Crystal record: HfSnGeSiSe8 (P2)

This crystal was derived from Zr2GeSiO8 (I-4; itself made from ZrSiO4 by substitution) by replacing Zr by Sn, then making a 2 + 2 superlattice of Sn and Hf (001) planes, then replacing O by Se.

VASP relaxed the cell in PBEsol, with PBE PAW potentials (Si, Ge_d, Se, Sn_d, Hf_pv), a 520 eV cutoff, Gaussian smearing of 0.1 eV.

Computing times, on virtual CPUs of a shared server
Method | k-points | One run
PBEsol (VASP) | 5×5×2 | 3.4 min on 12 CPUs
HSE06 (VASP) | 3×3×1 | 8.2 min on 16 CPUs
One run is the wall time to compute the 24-atom cell from scratch, at fixed geometry with those k-points, plus any analysis of its bands, orbitals and charges, which differs between methods.

The density of states is a broadened average over interpolated bands, and can be 20% or more from the value at the Fermi level itself.

The crystal is monoclinic, P2 (No. 3), with a = 6.098 Å, b = 14.704 Å, c = 6.157 Å, β = 91.1°. Its sites are Se 2e (0.279, 0.1558, 0.306), 2e (0.249, 0.6676, 0.196), 2e (0.312, 0.3979, 0.234), 2e (0.198, 0.9236, 0.247), 2e (0.735, 0.0925, 0.193), 2e (0.256, 0.5763, 0.674), 2e (0.199, 0.3301, 0.762), 2e (0.693, 0.8548, 0.273); Si 1a (0, 0.0123, 0), 1d (1/2, 0.4821, 1/2); Ge 1b (0, 0.2390, 1/2), 1c (1/2, 0.7633, 0); Hf 1d (1/2, 0.0051, 1/2), 1c (1/2, 0.2443, 0); Sn 1a (0, 0.5035, 0), 1b (0, 0.7529, 1/2).

Method | Formation energy (eV/atom) | Volume per atom (Å³) | Density of states within 0.4 eV of E_F (states/eV per atom)
PBEsol | −0.395 | 23.00 | 0.37

It has no band gap in PBEsol, and the states at the Fermi level are mainly Se p. The machine-learned potential MACE-MPA-0 has no result, as it relaxes the crystal to another structure.